Relaxed structures: In2GaAlS5O

In In2GaAlS5O, every In atom was replaced by Sc, Gd or Lu. Each began in the structure of In2GaAlS5O, and the atoms and the lattice relaxed within its symmetry.

In2GaAlS5O (Cm), relaxed in PBEsol (VASP):
{"group": "Cm", "cell": {"a": 15.302, "b": 3.564, "c": 7.172, "beta": 104.77}, "sites": [["Al", "2a", 0.1573, 0.5, 0.263], ["Ga", "2a", 0.4174, 0.5, 0.1791], ["In", "2a", 0.117, 0, 0.8291], ["In", "2a", 0.34, 0, 0.6538], ["O", "2a", 0.1568, 0, 0.139], ["S", "2a", 0.0049, 0.5, 0.2968], ["S", "2a", 0.0071, 0.5, 0.8257], ["S", "2a", 0.1681, 0, 0.5309], ["S", "2a", 0.31, 0.5, 0.8979], ["S", "2a", 0.3214, 0.5, 0.3848]]}

Lu2GaAlS5O (Cm), held on the lattice of In2GaAlS5O, relaxed in PBEsol (VASP):
{"group": "Cm", "cell": {"a": 15.302, "b": 3.564, "c": 7.172, "beta": 104.77}, "sites": [["Al", "2a", 0.3365, 0, 0.7003], ["Ga", "2a", 0.0916, 0, 0.7952], ["Lu", "2a", 0.154, 0.5, 0.2998], ["Lu", "2a", 0.3706, 0.5, 0.1419], ["O", "2a", 0.3407, 0.5, 0.843], ["S", "2a", 0.0059, 0.5, 0.8134], ["S", "2a", 0.1744, 0, 0.5799], ["S", "2a", 0.2106, 0, 0.0789], ["S", "2a", 0.3304, 0.5, 0.4679], ["S", "2a", 0.4852, 0, 0.2797]]}
